Relaxed structures: InSb3SeTe5

One point defect at a time was put into InSb3SeTe5: Se-on-Sb antisite (site 3 of 3); Te vacancy (site 4 of 5); Se-on-Te antisite (site 4 of 5). The perfect cell has 40 atoms. Its lattice was held, and the atoms relaxed.

InSb3SeTe5 (R3m), relaxed in r2SCAN+D3(BJ):
{"group": "R3m", "cell": {"a": 4.224, "c": 60.517}, "sites": [["In", "3a", 0, 0, 0.7978], ["Sb", "3a", 0, 0, 0.1963], ["Sb", "3a", 0, 0, 0.302], ["Sb", "3a", 0, 0, 0.7014], ["Se", "3a", 0, 0, 0.1105], ["Te", "3a", 0, 0, 0.0013], ["Te", "3a", 0, 0, 0.3963], ["Te", "3a", 0, 0, 0.4965], ["Te", "3a", 0, 0, 0.6067], ["Te", "3a", 0, 0, 0.8911]]}

InSb3SeTe5 (R3m), relaxed in rVV10:
{"group": "R3m", "cell": {"a": 4.336, "c": 59.892}, "sites": [["In", "3a", 0, 0, 0.2034], ["Sb", "3a", 0, 0, 0.2972], ["Sb", "3a", 0, 0, 0.6988], ["Sb", "3a", 0, 0, 0.803], ["Se", "3a", 0, 0, 0.8916], ["Te", "3a", 0, 0, 0.1074], ["Te", "3a", 0, 0, 0.3948], ["Te", "3a", 0, 0, 0.5036], ["Te", "3a", 0, 0, 0.6018], ["Te", "3a", 0, 0, 0.9986]]}

A neutral Se-on-Sb antisite (site 3 of 3) in InSb3SeTe5 (R3m), 40-atom cell, relaxed in r2SCAN+D3(BJ):
{"group": "R3m", "cell": {"a": 8.448, "c": 60.517}, "sites": [["In", "3a", 0, 0, 0.2026], ["In", "9b", 0.003, 0.5015, 0.2021], ["Sb", "3a", 0, 0, 0.6936], ["Sb", "3a", 0, 0, 0.8041], ["Sb", "9b", 0.0019, 0.501, 0.8036], ["Sb", "9b", 0.0035, 0.5017, 0.7002], ["Sb", "9b", 0.0044, 0.5022, 0.3013], ["Se", "3a", 0, 0, 0.2827], ["Se", "3a", 0, 0, 0.8886], ["Se", "9b", 0.1667, 0.3334, 0.2231], ["Te", "3a", 0, 0, 0.0005], ["Te", "3a", 0, 0, 0.1086], ["Te", "3a", 0, 0, 0.3951], ["Te", "3a", 0, 0, 0.5036], ["Te", "3a", 0, 0, 0.6057], ["Te", "9b", 0.0063, 0.5031, 0.3935], ["Te", "9b", 0.0105, 0.5052, 0.9986], ["Te", "9b", 0.0262, 0.5131, 0.6035], ["Te", "9b", 0.1674, 0.3347, 0.4423], ["Te", "9b", 0.1674, 0.3348, 0.8368]]}

A neutral Se-on-Sb antisite (site 3 of 3) in InSb3SeTe5 (R3m), 40-atom cell, relaxed in rVV10:
{"group": "R3m", "cell": {"a": 8.673, "c": 59.892}, "sites": [["In", "3a", 0, 0, 0.7963], ["In", "9b", 0.1681, 0.3362, 0.1295], ["Sb", "3a", 0, 0, 0.1965], ["Sb", "3a", 0, 0, 0.3063], ["Sb", "9b", 0.1673, 0.3347, 0.5301], ["Sb", "9b", 0.1685, 0.3369, 0.6331], ["Sb", "9b", 0.1687, 0.3374, 0.0345], ["Se", "3a", 0, 0, 0.1068], ["Se", "3a", 0, 0, 0.7136], ["Se", "9b", 0.1669, 0.3339, 0.4411], ["Te", "3a", 0, 0, 0.0007], ["Te", "3a", 0, 0, 0.3972], ["Te", "3a", 0, 0, 0.496], ["Te", "3a", 0, 0, 0.6043], ["Te", "3a", 0, 0, 0.8925], ["Te", "9b", 0.0001, 0.5001, 0.8922], ["Te", "9b", 0.1673, 0.3346, 0.8291], ["Te", "9b", 0.1696, 0.3393, 0.939], ["Te", "9b", 0.1707, 0.3415, 0.3359], ["Te", "9b", 0.1716, 0.3432, 0.7323]]}

A neutral Te vacancy (site 4 of 5) in InSb3SeTe5 (R3m), 40-atom cell, relaxed in r2SCAN+D3(BJ):
{"group": "R3m", "cell": {"a": 8.448, "c": 60.517}, "sites": [["In", "3a", 0, 0, 0.2015], ["In", "9b", 0.1669, 0.3338, 0.5353], ["Sb", "3a", 0, 0, 0.2996], ["Sb", "3a", 0, 0, 0.6999], ["Sb", "3a", 0, 0, 0.8025], ["Sb", "9b", 0.1671, 0.3343, 0.1367], ["Sb", "9b", 0.1674, 0.3348, 0.6321], ["Sb", "9b", 0.1751, 0.3502, 0.0316], ["Se", "3a", 0, 0, 0.8894], ["Se", "9b", 0.0007, 0.5003, 0.8891], ["Te", "3a", 0, 0, 0.0011], ["Te", "3a", 0, 0, 0.1086], ["Te", "3a", 0, 0, 0.5032], ["Te", "3a", 0, 0, 0.6041], ["Te", "9b", 0.0029, 0.5014, 0.503], ["Te", "9b", 0.0057, 0.5028, 0.1082], ["Te", "9b", 0.1674, 0.3349, 0.9375], ["Te", "9b", 0.1675, 0.335, 0.3321], ["Te", "9b", 0.1687, 0.3375, 0.7262]]}

A neutral Te vacancy (site 4 of 5) in InSb3SeTe5 (R3m), 40-atom cell, relaxed in rVV10:
{"group": "R3m", "cell": {"a": 8.673, "c": 59.892}, "sites": [["In", "3a", 0, 0, 0.2973], ["In", "9b", 0.0004, 0.5002, 0.2967], ["Sb", "3a", 0, 0, 0.2019], ["Sb", "3a", 0, 0, 0.6984], ["Sb", "3a", 0, 0, 0.7996], ["Sb", "9b", 0.0007, 0.5003, 0.2029], ["Sb", "9b", 0.0009, 0.5004, 0.6972], ["Sb", "9b", 0.0143, 0.5072, 0.801], ["Se", "3a", 0, 0, 0.6082], ["Se", "9b", 0.1671, 0.3342, 0.9418], ["Te", "3a", 0, 0, 0.3928], ["Te", "3a", 0, 0, 0.4983], ["Te", "3a", 0, 0, 0.8982], ["Te", "3a", 0, 0, 0.9965], ["Te", "9b", 0.0013, 0.5007, 0.5015], ["Te", "9b", 0.0018, 0.5009, 0.8981], ["Te", "9b", 0.0032, 0.5016, 0.1055], ["Te", "9b", 0.1685, 0.3371, 0.3301], ["Te", "9b", 0.1703, 0.3407, 0.7266]]}

A neutral Se-on-Te antisite (site 4 of 5) in InSb3SeTe5 (R3m), 40-atom cell, relaxed in r2SCAN+D3(BJ):
{"group": "R3m", "cell": {"a": 8.448, "c": 60.517}, "sites": [["In", "3a", 0, 0, 0.2015], ["In", "9b", 0.1668, 0.3337, 0.5353], ["Sb", "3a", 0, 0, 0.2996], ["Sb", "3a", 0, 0, 0.6997], ["Sb", "3a", 0, 0, 0.8025], ["Sb", "9b", 0.167, 0.334, 0.1369], ["Sb", "9b", 0.1673, 0.3347, 0.6321], ["Sb", "9b", 0.1701, 0.3401, 0.0317], ["Se", "3a", 0, 0, 0.3895], ["Se", "3a", 0, 0, 0.8894], ["Se", "9b", 0.0008, 0.5004, 0.8891], ["Te", "3a", 0, 0, 0.1088], ["Te", "3a", 0, 0, 0.5033], ["Te", "3a", 0, 0, 0.6041], ["Te", "3a", 0, 0, 0.9998], ["Te", "9b", 0.002, 0.501, 0.5031], ["Te", "9b", 0.0045, 0.5023, 0.1084], ["Te", "9b", 0.1668, 0.3335, 0.7273], ["Te", "9b", 0.167, 0.3339, 0.9375], ["Te", "9b", 0.167, 0.3341, 0.3325]]}

A neutral Se-on-Te antisite (site 4 of 5) in InSb3SeTe5 (R3m), 40-atom cell, relaxed in rVV10:
{"group": "R3m", "cell": {"a": 8.673, "c": 59.892}, "sites": [["In", "3a", 0, 0, 0.2974], ["In", "9b", 0.0004, 0.5002, 0.2968], ["Sb", "3a", 0, 0, 0.2018], ["Sb", "3a", 0, 0, 0.6984], ["Sb", "3a", 0, 0, 0.7998], ["Sb", "9b", 0.0009, 0.5005, 0.6972], ["Sb", "9b", 0.0013, 0.5006, 0.2025], ["Sb", "9b", 0.0073, 0.5037, 0.8008], ["Se", "3a", 0, 0, 0.1086], ["Se", "3a", 0, 0, 0.6084], ["Se", "9b", 0.167, 0.334, 0.942], ["Te", "3a", 0, 0, 0.3927], ["Te", "3a", 0, 0, 0.5002], ["Te", "3a", 0, 0, 0.8979], ["Te", "3a", 0, 0, 0.9965], ["Te", "9b", 0.0001, 0.5001, 0.1046], ["Te", "9b", 0.0005, 0.5003, 0.501], ["Te", "9b", 0.0008, 0.5004, 0.8978], ["Te", "9b", 0.1679, 0.3357, 0.3301], ["Te", "9b", 0.1693, 0.3385, 0.7266]]}
